Relaxed structures: Zr2AuAl2

In Zr2AuAl2, every Au atom was replaced by Cu, Pd or Ag. Each began in the structure of Zr2AuAl2, and the atoms and the lattice relaxed within its symmetry.

Zr2AuAl2 (P4/mbm), relaxed in N12 (VASP):
{"group": "P4/mbm", "cell": {"a": 6.567, "c": 4.323}, "sites": [["Al", "4h", 0.1377, 0.3623, 0.5], ["Au", "2b", 0, 0, 0.5], ["Zr", "4g", 0.1643, 0.6643, 0]]}

Zr2CuAl2 (P4/mbm), relaxed in PBEsol (our DFT code):
{"group": "P4/mbm", "cell": {"a": 6.399, "c": 4.327}, "sites": [["Al", "4h", 0.142, 0.358, 0.5], ["Cu", "2b", 0, 0, 0.5], ["Zr", "4g", 0.1649, 0.6649, 0]]}

Zr2CuAl2 (P4/mbm), relaxed in N12 (VASP):
{"group": "P4/mbm", "cell": {"a": 6.425, "c": 4.374}, "sites": [["Al", "4h", 0.1421, 0.3579, 0.5], ["Cu", "2b", 0, 0, 0.5], ["Zr", "4g", 0.165, 0.665, 0]]}

Zr2PdAl2 (P4/mbm), relaxed in N12 (VASP):
{"group": "P4/mbm", "cell": {"a": 6.465, "c": 4.383}, "sites": [["Al", "4h", 0.1409, 0.3591, 0.5], ["Pd", "2b", 0, 0, 0.5], ["Zr", "4g", 0.1682, 0.6682, 0]]}

Zr2AgAl2 (P4/mbm), relaxed in N12 (VASP):
{"group": "P4/mbm", "cell": {"a": 6.643, "c": 4.309}, "sites": [["Ag", "2b", 0, 0, 0.5], ["Al", "4h", 0.1375, 0.3625, 0.5], ["Zr", "4g", 0.164, 0.664, 0]]}

Zr2CuAl2 (P4/mbm), held on the lattice of Zr2AuAl2, relaxed in r2SCAN (our DFT code):
{"group": "P4/mbm", "cell": {"a": 6.593, "c": 4.323}, "sites": [["Al", "4h", 0.141, 0.359, 0.5], ["Cu", "2b", 0, 0, 0.5], ["Zr", "4g", 0.1644, 0.6644, 0]]}

Zr2CuAl2 (P4/mbm), held on the lattice of Zr2AuAl2, relaxed in PBEsol (our DFT code):
{"group": "P4/mbm", "cell": {"a": 6.564, "c": 4.277}, "sites": [["Al", "4h", 0.1412, 0.3588, 0.5], ["Cu", "2b", 0, 0, 0.5], ["Zr", "4g", 0.1641, 0.6641, 0]]}

Zr2CuAl2 (P4/mbm), held on the lattice of Zr2AuAl2, relaxed in N12 (VASP):
{"group": "P4/mbm", "cell": {"a": 6.566, "c": 4.324}, "sites": [["Al", "4h", 0.1415, 0.3585, 0.5], ["Cu", "2b", 0, 0, 0.5], ["Zr", "4g", 0.1644, 0.6644, 0]]}
